Relaxed structures: NiCdSn2

The outermost plane of Sn on both faces of a (10-10) film of NiCdSn2 was replaced by Ga, Ge or Pb. The film has 8 atoms in its cell. They relaxed, at the in-plane lattice that an earlier step gave it.

A (10-10) film of NiCdSn2, about 7 Å thick (on the ordered crystal's own axes), relaxed in PBEsol (GPAW):
8
Lattice="4.2104 0 0 0 5.3834 0 0 0 19.0863" pbc="T T F"
Sn 0 1.818 6.658
Cd 2.105 5.284 7.55
Ni 2.105 2.614 7.784
Sn 0 3.766 8.933
Sn 2.105 1.618 10.153
Ni 0 2.769 11.302
Cd 0 0.099 11.536
Sn 2.105 3.566 12.428

A (10-10) film of NiCdSn2, about 7 Å thick (on the ordered crystal's own axes), with Ga for the outermost Sn, relaxed in PBEsol (GPAW):
8
Lattice="4.2104 0 0 0 5.3834 0 0 0 18.8559" pbc="T T F"
Ga 0 1.544 7.073
Cd 2.105 5.204 7.363
Ni 2.105 2.466 7.733
Sn 0 3.766 8.74
Sn 2.105 1.617 10.116
Ni 0 2.917 11.123
Cd 0 0.18 11.493
Ga 2.105 3.839 11.782

A (10-10) film of NiCdSn2, about 7 Å thick (on the ordered crystal's own axes), with Ge for the outermost Sn, relaxed in PBEsol (GPAW):
8
Lattice="4.2104 0 0 0 5.3834 0 0 0 18.8559" pbc="T T F"
Ge 0 1.735 6.871
Cd 2.105 5.228 7.379
Ni 2.105 2.483 7.629
Sn 0 3.743 8.775
Sn 2.105 1.641 10.081
Ni 0 2.901 11.227
Cd 0 0.156 11.477
Ge 2.105 3.649 11.985

A (10-10) film of NiCdSn2, about 7 Å thick (on the ordered crystal's own axes), with Pb for the outermost Sn, relaxed in PBEsol (GPAW):
8
Lattice="4.2104 0 0 0 5.3834 0 0 0 18.8559" pbc="T T F"
Pb 0 1.932 6.279
Cd 2.105 5.342 7.506
Ni 2.105 2.638 7.686
Sn 0 3.741 8.801
Sn 2.105 1.642 10.055
Ni 0 2.745 11.17
Cd 0 0.041 11.35
Pb 2.105 3.452 12.577
